Relaxed structures: NbWSe4

The amount of Cl in NbWSe4 was varied, by putting it in place of one Se atom (next to 3 W) in cells of 54, 24 and 6 atoms. In each cell the atoms and the lattice relaxed.

NbWSe4 (P-6m2), relaxed in PBE+D3(BJ) (our DFT code):
{"group": "P-6m2", "cell": {"a": 3.348, "c": 12.66}, "sites": [["Nb", "1a", 0, 0, 0], ["Se", "2g", 0, 0, 0.3691], ["Se", "2h", "1/3", "2/3", 0.135], ["W", "1d", "1/3", "2/3", 0.5]]}

NbWSe4 (P-6m2), relaxed in LDA (GPAW):
{"group": "P-6m2", "cell": {"a": 3.316, "c": 12.602}, "sites": [["Nb", "1a", 0, 0, 0], ["Se", "2g", 0, 0, 0.3699], ["Se", "2h", "1/3", "2/3", 0.134], ["W", "1d", "1/3", "2/3", 0.5]]}

NbWSe4 (P-6m2), relaxed in optB88-vdW (CP2K):
{"group": "P-6m2", "cell": {"a": 3.418, "c": 13.199}, "sites": [["Nb", "1a", 0, 0, 0], ["Se", "2g", 0, 0, 0.3744], ["Se", "2h", "1/3", "2/3", 0.1302], ["W", "1d", "1/3", "2/3", 0.5]]}

Cl substituting for Se (next to 3 W) in NbWSe4 (P-6m2), 2.78% Cl, relaxed in PBE+D3(BJ) (our DFT code):
{"group": "P3m1", "cell": {"a": 10.027, "c": 12.666}, "sites": [["Cl", "1a", 0, 0, 0.6225], ["Nb", "1a", 0, 0, 0.0002], ["Nb", "1b", "1/3", "2/3", 0.0001], ["Nb", "1c", "2/3", "1/3", 0.0001], ["Nb", "6e", 0.3333, 0.0001, 0.0001], ["Se", "1a", 0, 0, 0.3689], ["Se", "1b", "1/3", "2/3", 0.3695], ["Se", "1b", "1/3", "2/3", 0.6324], ["Se", "1c", "2/3", "1/3", 0.3693], ["Se", "1c", "2/3", "1/3", 0.6306], ["Se", "3d", 0.1111, 0.2221, 0.865], ["Se", "3d", 0.1111, 0.5555, 0.8651], ["Se", "3d", 0.1111, 0.5555, 0.1349], ["Se", "3d", 0.1112, 0.2223, 0.135], ["Se", "3d", 0.4445, 0.2222, 0.1351], ["Se", "3d", 0.4445, 0.2223, 0.865], ["Se", "6e", 0.0014, 0.3339, 0.3686], ["Se", "6e", 0.3329, 0.0001, 0.6319], ["W", "3d", 0.111, 0.5555, 0.501], ["W", "3d", 0.1115, 0.2231, 0.4998], ["W", "3d", 0.4425, 0.2213, 0.4999]]}

Cl substituting for Se (next to 3 W) in NbWSe4 (P-6m2), 6.25% Cl, relaxed in PBE+D3(BJ) (our DFT code):
{"group": "P3m1", "cell": {"a": 6.673, "c": 12.529}, "sites": [["Cl", "1a", 0, 0, 0.6255], ["Nb", "1a", 0, 0, 0], ["Nb", "3d", 0.0001, 0.5001, 0], ["Se", "1a", 0, 0, 0.3677], ["Se", "1c", "2/3", "1/3", 0.1366], ["Se", "1c", "2/3", "1/3", 0.8636], ["Se", "3d", 0.003, 0.5015, 0.367], ["Se", "3d", 0.1666, 0.3333, 0.8634], ["Se", "3d", 0.1667, 0.3334, 0.1363], ["Se", "3d", 0.5004, 0.0009, 0.6344], ["W", "1c", "2/3", "1/3", 0.5002], ["W", "3d", 0.1671, 0.3342, 0.5009]]}

Cl substituting for Se (next to 3 W) in NbWSe4 (P-6m2), 25% Cl, relaxed in PBE+D3(BJ) (our DFT code):
6
Lattice="3.3154 0 0 -1.6577 2.8712 0 0 0 12.5716" pbc="T T T"
Nb 0 1.914 0.005
Se 1.658 0.957 1.725
Se 0 1.914 4.611
W 1.658 0.957 6.256
Cl 0 1.914 7.971
Se 1.658 0.957 10.862

Cl substituting for Se (next to 3 W) in NbWSe4 (P-6m2), 25% Cl, relaxed in LDA (GPAW):
6
Lattice="3.2796 0 0 -1.6398 2.8403 0 0 0 12.428" pbc="T T T"
Se 1.64 0.947 1.696
Se 0 1.894 4.571
W 1.64 0.947 6.203
Cl 0 1.894 7.881
Se 1.64 0.947 10.725
Nb 0 1.894 12.422

Cl substituting for Se (next to 3 W) in NbWSe4 (P-6m2), 25% Cl, relaxed in r2SCAN+rVV10 (our DFT code):
6
Lattice="3.3446 0 0 -1.6723 2.8966 0 0 0 12.8327" pbc="T T T"
Se 1.672 0.966 1.692
Se 0 1.931 4.779
W 1.672 0.966 6.392
Cl 0 1.931 8.107
Se 1.672 0.966 11.123
Nb 0 1.931 12.821

Cl substituting for Se (next to 3 W) in NbWSe4 (P-6m2), 25% Cl, relaxed in optB88-vdW (CP2K):
6
Lattice="3.3817 0 0 -1.6908 2.9286 0 0 0 13.0097" pbc="T T T"
Se 1.691 0.976 1.712
Se 0 1.952 4.854
W 1.691 0.976 6.491
Cl 0 1.952 8.222
Se 1.691 0.976 11.265
Nb 0 1.952 12.99
